Crystal record: Pb4Ge5C (R3m)

This crystal was built from Sn4Ge5C (R3m; itself made from Ge by substitution) by replacing Sn by Pb.

We optimised the atoms and lattice with plane-wave PBEsol in VASP, keeping the symmetry. For comparison we relaxed it with the machine-learned potential PET-MAD-S 1.6.

Computing times, on virtual CPUs of a shared server
Method | k-points | One run
PBEsol (VASP) | 9×9×9 | 3.6 min on 8 CPUs
r2SCAN (VASP) | 9×9×9 | 8 min on 4 CPUs
PET-MAD-S 1.6 | n/a | under 1 s on 1 CPU
One run is the wall time to compute the 10-atom cell from scratch, at fixed geometry with those k-points, plus any analysis of its bands, orbitals and charges, which differs between methods.

A machine-learned potential finds that this structure, once disturbed, distorts and gains at least 145 meV per atom. The density of states is a broadened average over interpolated bands, and can be 20% or more from the value at the Fermi level itself. The formation energy's elemental references include diamond-cubic C.

The crystal is trigonal (R3m). Its primitive cell in JSON:
{"lattice_angstrom": [[4.2377, 0.0, 0.0], [-2.1189, -3.67, 0.0], [0.0, 2.4467, -17.7472]], "species": ["C", "Ge", "Ge", "Ge", "Ge", "Ge", "Pb", "Pb", "Pb", "Pb"], "fractional": [[0.7995, 0.5989, 0.3984], [0.0062, 0.0124, 0.0185], [0.6014, 0.2028, 0.8042], [0.8358, 0.6715, 0.5073], [0.4579, 0.9158, 0.3737], [0.0516, 0.1032, 0.1548], [0.6523, 0.3046, 0.9569], [0.2477, 0.4953, 0.743], [0.1917, 0.3834, 0.5752], [0.406, 0.812, 0.218]]}

At 0 K, PET-MAD-S 1.6 finds it unstable against strain. In PBEsol it is unstable against its elements.

Property | Method and value
Formation energy (eV/atom) | PBEsol gives 0.616, PET-MAD-S 1.6 gives 0.585
Volume per atom (Å³) | PBEsol gives 27.60, PET-MAD-S 1.6 gives 28.13
Density of states at E_F (states/eV per atom) | PBEsol gives 0.25

It has no band gap in PBEsol, and the states at the Fermi level are mainly Ge p and Pb p.